Computed properties of Pb2ScSbO6 (Amm2)

Pb2ScSbO6 was derived from Pb2InNbO6 (Amm2; itself made from PbZrO3 by substitution) by replacing In by Sc, then replacing Nb by Sb.

Method
Our DFT code relaxed the cell in PBEsol, with our DFT code's soft PAW datasets, plane waves to 420 eV, Gaussian smearing of 0.02 eV. That geometry also served for the hybrid HSEsol (our DFT code). A copy was also relaxed with the machine-learned potential SevenNet-l3i5+D3(BJ).

Computing times, on virtual CPUs of a shared Intel Xeon (Granite Rapids) server
Method | k-points | One run
PBEsol (our DFT code) | 3×6×6 | 44 s on 1 CPU
r2SCAN (our DFT code) | 3×6×6 | 50 s on 1 CPU
HSEsol (our DFT code) | 2×4×4 | 3.8 min on 1 CPU
SevenNet-l3i5+D3(BJ) | n/a | under 1 s on 1 CPU
One run is the wall time to compute the 10-atom cell from scratch, at fixed geometry with those k-points, plus any analysis of its bands, orbitals and charges, which differs between methods.

A machine-learned potential finds that this structure, once disturbed, distorts and gains at least 11 meV per atom. Spin-orbit coupling is left out of the properties listed below, though the crystal holds Pb.

Structure
The crystal is orthorhombic (Amm2). Its primitive cell in POSCAR format:
Pb2ScSbO6
1.0
8.0922 0 0
0 2.8757 2.8921
0 -2.8757 2.8921
O Sb Sc Pb
6 1 1 2
Direct
0 0.0198 0.5537
0 0.5537 0.0198
0.7392 0.5439 0.5439
0.5 0.0304 0.5524
0.5 0.5524 0.0304
0.2609 0.5439 0.5439
0.5 0.5204 0.5204
0 0.5076 0.5076
0.7762 0.971 0.971
0.2238 0.971 0.971

Properties
Property | Method and value
Band gap (eV) | PBEsol gives 1.14, HSEsol gives 2.28
Formation energy (eV/atom) | PBEsol gives −1.850
Volume per atom (Å³) | PBEsol gives 13.46, SevenNet-l3i5+D3(BJ) gives 13.61
Harmonic-mean electron mass (m_e) | PBEsol gives 0.516

In PBEsol the gap is direct; the valence edge is mainly O p and Pb s; the conduction edge is mainly Sb s and O p. Local-orbital RPBE in the program SIESTA disagrees on the band gap, giving 0.42 eV.

Stability
At 0 K, PBEsol finds a vibration that is very soft or unstable.